Computed properties of Li3Ca3CdPb (R-3m)

Li3Ca3CdPb was modelled from Ca3Pb (Pm-3m) by making a 1 + 1 superlattice of Ca and La (111) planes, then replacing 50% of the Pb by Cd in an ordered pattern, then replacing La by Li.

We optimised the atoms and lattice with plane-wave PBEsol, keeping the symmetry. For comparison we relaxed it with the machine-learned potential MACE-MPA-0.

Computing times, on virtual CPUs of a shared Intel Xeon (Granite Rapids) server
Method | k-points | One run
PBEsol | 6×6×6 | 26 s on 1 CPU
MACE-MPA-0 | n/a | under 1 s on 1 CPU
One run is the wall time to compute the 8-atom cell from scratch, at fixed geometry with those k-points, plus any analysis of its bands, orbitals and charges, which differs between methods.

A machine-learned potential finds that this structure, once disturbed, distorts and gains at least 79 meV per atom. The density of states is a broadened average over interpolated bands, and can be 20% or more from the value at the Fermi level itself.

The crystal is trigonal (R-3m). Its primitive cell in JSON:
{"lattice_angstrom": [[0.0, 3.9595, 5.2832], [-3.4291, -1.9798, 5.2832], [3.4291, -1.9798, 5.2832]], "species": ["Li", "Li", "Li", "Ca", "Ca", "Ca", "Cd", "Pb"], "fractional": [[0.5, 0.0, 0.5], [0.5, 0.5, 0.0], [0.0, 0.5, 0.5], [0.0, 0.5, 0.0], [0.0, 0.0, 0.5], [0.5, 0.0, 0.0], [0.0, 0.0, 0.0], [0.5, 0.5, 0.5]]}

Formation energy (eV/atom): PBEsol gives −0.144, MACE-MPA-0 gives −0.142
Volume per atom (Å³): PBEsol gives 26.90, MACE-MPA-0 gives 28.02
Bulk modulus (GPa): MACE-MPA-0 gives 22
Density of states at E_F (states/eV per atom): PBEsol gives 0.77

It has no band gap in PBEsol.

At 0 K, MACE-MPA-0 finds it unstable, with imaginary vibration at the zone centre (down to 81i cm⁻¹).